Relaxed structures: VAu

One point defect at a time was put into VAu: C interstitial; O interstitial. The perfect cell has 32 atoms. Its lattice was held, and the atoms relaxed.

A neutral C interstitial in VAu (P4/nmm), 32-atom cell, spin-polarized, relaxed in r2SCAN:
{"group": "I-42m", "cell": {"a": 8.966, "c": 12.25}, "sites": [["Au", "8i", 0.1249, 0.1249, 0.4285], ["Au", "8i", 0.1436, 0.1436, 0.9234], ["Au", "16j", 0.1217, 0.3763, 0.5736], ["C", "2a", 0, 0, 0], ["V", "8i", 0.1208, 0.1208, 0.1912], ["V", "8i", 0.1254, 0.1254, 0.6948], ["V", "16j", 0.1187, 0.3696, 0.3008]]}

A neutral C interstitial in VAu (P4/nmm), 32-atom cell, spin-polarized, relaxed in PBEsol:
{"group": "I-42m", "cell": {"a": 8.956, "c": 11.999}, "sites": [["Au", "8i", 0.1249, 0.1249, 0.4304], ["Au", "8i", 0.1425, 0.1425, 0.9208], ["Au", "16j", 0.1229, 0.3766, 0.0721], ["C", "2a", 0, 0, 0], ["V", "8i", 0.1208, 0.1208, 0.1948], ["V", "8i", 0.1253, 0.1253, 0.6947], ["V", "16j", 0.1145, 0.3661, 0.2985]]}

A neutral O interstitial in VAu (P4/nmm), 32-atom cell, relaxed in r2SCAN:
{"group": "I-42m", "cell": {"a": 8.966, "c": 12.25}, "sites": [["Au", "8i", 0.1251, 0.1251, 0.4336], ["Au", "8i", 0.1471, 0.1471, 0.9109], ["Au", "16j", 0.1194, 0.3718, 0.0732], ["O", "2a", 0, 0, 0], ["V", "8i", 0.1186, 0.1186, 0.1993], ["V", "8i", 0.1251, 0.1251, 0.6881], ["V", "16j", 0.1122, 0.3607, 0.2972]]}

A neutral O interstitial in VAu (P4/nmm), 32-atom cell, relaxed in PBEsol:
{"group": "I-42m", "cell": {"a": 8.956, "c": 11.999}, "sites": [["Au", "8i", 0.1257, 0.1257, 0.4345], ["Au", "8i", 0.1472, 0.1472, 0.9116], ["Au", "16j", 0.1195, 0.3721, 0.0724], ["O", "2a", 0, 0, 0], ["V", "8i", 0.1184, 0.1184, 0.1985], ["V", "8i", 0.1249, 0.1249, 0.6876], ["V", "16j", 0.112, 0.3613, 0.2972]]}
